Monoclinic FeMn2Pd2Ni3 from first principles

This crystal was built from FePt2Pd2Ni3 (P2/m; itself made from NiPt by substitution) by replacing Pt by Mn.

We optimised the atoms and lattice with plane-wave r2SCAN in our DFT code, keeping the symmetry. We then ran optB86b-vdW (VASP) on the result. For comparison we relaxed it with PBEsol (our DFT code) and the machine-learned potential MACE-MPA-0.

Computing times, on virtual CPUs of a shared AMD EPYC server
Method | k-points | One run
r2SCAN (our DFT code) | 8×13×4 | 2.1 min on 2 CPUs
PBEsol (our DFT code) | 8×13×4 | 2.2 min on 1 CPU
optB86b-vdW (VASP) | 8×13×4 | not given
r2SCAN+rVV10 (our DFT code) | 8×13×4 | 66 s on 2 CPUs
MACE-MPA-0 | n/a | under 1 s on 1 CPU
PBEsol+DMFT (w2dynamics) | 12×8×4 | not given
One run is the wall time to compute the 8-atom cell from scratch, at fixed geometry with those k-points, plus any analysis of its bands, orbitals and charges, which differs between methods. DMFT's k-points and times are for primitive cells, which can have fewer atoms, and one run covers its bands and all the iterations of its loop.

r2SCAN tends to overstate a metal's moments. The formation energy's elemental references include antiferromagnetic fcc Mn. The density of states is a broadened average over interpolated bands, and can be 20% or more from the value at the Fermi level itself. Bulk FeMn2Pd2Ni3 was computed with parallel spins. At its relaxed geometry under PBEsol, the lower of two antiparallel starts ends about 35 meV per magnetic atom lower, so the moment, gap and stability given are not the ground state's.

Property | r2SCAN | PBEsol | MACE-MPA-0 | optB86b-vdW
Formation energy (eV/atom) | −0.149 | 0.031 | −0.026 | n/a
Spin moment per atom (μB) | 1.74 | 1.58 | n/a | 1.61
Volume per atom (Å³) | 12.97 | 12.41 | 13.14 | n/a
Bulk modulus (GPa) | 158 | 181 | 154 | n/a
Density of states within 0.4 eV of E_F (states/eV per atom) | 0.63 | 0.95 | n/a | 0.94
Shear modulus (GPa) | 57 | 79 | 69 | n/a

It has no band gap in r2SCAN. Dynamical mean-field theory (PBEsol+DMFT in w2dynamics; U = 6.6 eV and J = 0.82 eV on Fe d; U = 6 eV and J = 0.76 eV on Mn d; U = 8.5 eV and J = 0.93 eV on Ni d; U = 5.1 eV and J = 0.7 eV on Pd d) describes the paramagnet at 600 K. Such results depend on U and J. The paramagnet is a metal whose carriers scatter off the localised d electrons of Mn, so no mass enhancement is given. It has unscreened d moments of up to 3.8 μB.

At 0 K, PBEsol finds no imaginary vibration at the zone centre.

The crystal is monoclinic (P2/m). Its primitive cell in POSCAR format:
FeMn2Pd2Ni3
1.0
4.3909 0 -0.2265
0 2.7682 0
-1.8798 0 8.6339
Fe Ni Pd Mn
1 3 2 2
Direct
0 0.5 0.5
0 0 0
0.5 0 0.5
0.5 0.5 0
0.2142 0 0.751
0.7858 0 0.249
0.2853 0.5 0.2433
0.7147 0.5 0.7567